Relaxed structures: La12In3Al

One point defect at a time was put into La12In3Al: In vacancy (site 2 of 2); La vacancy (site 5 of 5). The perfect cell has 32 atoms. Its lattice was held, and the atoms relaxed.

A neutral In vacancy (site 2 of 2) in La12In3Al (P4/mmm), 32-atom cell, relaxed in r2SCAN:
{"group": "I4mm", "cell": {"a": 7.138, "c": 40.494}, "sites": [["Al", "2a", 0, 0, 0.2505], ["Al", "2a", 0, 0, 0.7482], ["In", "2a", 0, 0, 0.3742], ["In", "2a", 0, 0, 0.5012], ["In", "2a", 0, 0, 0.6257], ["In", "2a", 0, 0, 0.8745], ["In", "2a", 0, 0, 0.9996], ["La", "4b", 0, 0.5, 0.0019], ["La", "4b", 0, 0.5, 0.1258], ["La", "4b", 0, 0.5, 0.2491], ["La", "4b", 0, 0.5, 0.3731], ["La", "8c", 0.2448, 0.2448, 0.6895], ["La", "8c", 0.2452, 0.2452, 0.5629], ["La", "8c", 0.2494, 0.2494, 0.4373], ["La", "8c", 0.2499, 0.2499, 0.3104]]}

A neutral In vacancy (site 2 of 2) in La12In3Al (P4/mmm), 32-atom cell, relaxed in PBEsol:
{"group": "I4mm", "cell": {"a": 6.992, "c": 39.616}, "sites": [["Al", "2a", 0, 0, 0.2502], ["Al", "2a", 0, 0, 0.748], ["In", "2a", 0, 0, 0.374], ["In", "2a", 0, 0, 0.5017], ["In", "2a", 0, 0, 0.6258], ["In", "2a", 0, 0, 0.8744], ["In", "2a", 0, 0, 0.9999], ["La", "4b", 0, 0.5, 0.0009], ["La", "4b", 0, 0.5, 0.1262], ["La", "4b", 0, 0.5, 0.2493], ["La", "4b", 0, 0.5, 0.3736], ["La", "8c", 0.2476, 0.2476, 0.689], ["La", "8c", 0.2477, 0.2477, 0.5632], ["La", "8c", 0.2492, 0.2492, 0.4372], ["La", "8c", 0.2497, 0.2497, 0.8105]]}

A neutral La vacancy (site 5 of 5) in La12In3Al (P4/mmm), 32-atom cell, relaxed in r2SCAN:
31
Lattice="-5.0473 5.0473 0 -5.0473 -5.0473 0 5.0473 0 20.2468" pbc="T T T"
In -7.561 2.524 0.01
In -2.534 2.524 0.01
La -5.047 -2.524 2.445
La -5.047 2.524 2.463
La -7.571 0 2.681
La -2.524 0 2.681
In -2.392 -2.524 5.075
In -2.655 2.524 5.075
La -5.047 -0.164 5.295
La 0 0.164 5.295
La -7.571 0 7.658
La -2.524 0 7.658
La -5.047 2.524 7.714
La -5.047 -0.226 9.903
La 0 0.226 9.903
Al -2.389 -2.524 10.173
Al -2.658 2.524 10.173
La -2.524 0 12.469
La 2.524 0 12.469
La 0 -2.524 12.624
La 0 2.524 12.68
In -2.51 -2.524 15.14
In -2.537 2.524 15.14
La -5.047 0.008 15.193
La 0 -0.008 15.193
La 0 -2.524 17.71
La -2.524 0 17.693
La 2.524 0 17.693
La 0 2.524 17.678
La -5.047 -0.002 20.194
La 0 0.002 20.194

A neutral La vacancy (site 5 of 5) in La12In3Al (P4/mmm), 32-atom cell, relaxed in PBEsol:
31
Lattice="-4.9438 4.9438 0 -4.9438 -4.9438 0 4.9438 0 19.8079" pbc="T T T"
In -7.407 2.472 0.011
In -2.481 2.472 0.011
La -4.944 -2.472 2.442
La -4.944 2.472 2.448
La -7.416 0 2.592
La -2.472 0 2.592
In -2.358 -2.472 4.989
In -2.586 2.472 4.989
La -4.944 -0.152 5.167
La 0 0.152 5.167
La -7.416 0 7.494
La -2.472 0 7.494
La -4.944 2.472 7.527
La -4.944 -0.214 9.704
La 0 0.214 9.704
Al -2.344 -2.472 9.928
Al -2.6 2.472 9.928
La -2.472 0 12.224
La 2.472 0 12.224
La 0 -2.472 12.322
La 0 2.472 12.37
In -2.46 -2.472 14.811
La -4.944 0.013 14.818
La 0 -0.013 14.818
In -2.484 2.472 14.811
La 0 -2.472 17.326
La -2.472 0 17.311
La 2.472 0 17.311
La 0 2.472 17.296
La 0 0.007 19.797
La 0 4.937 19.797
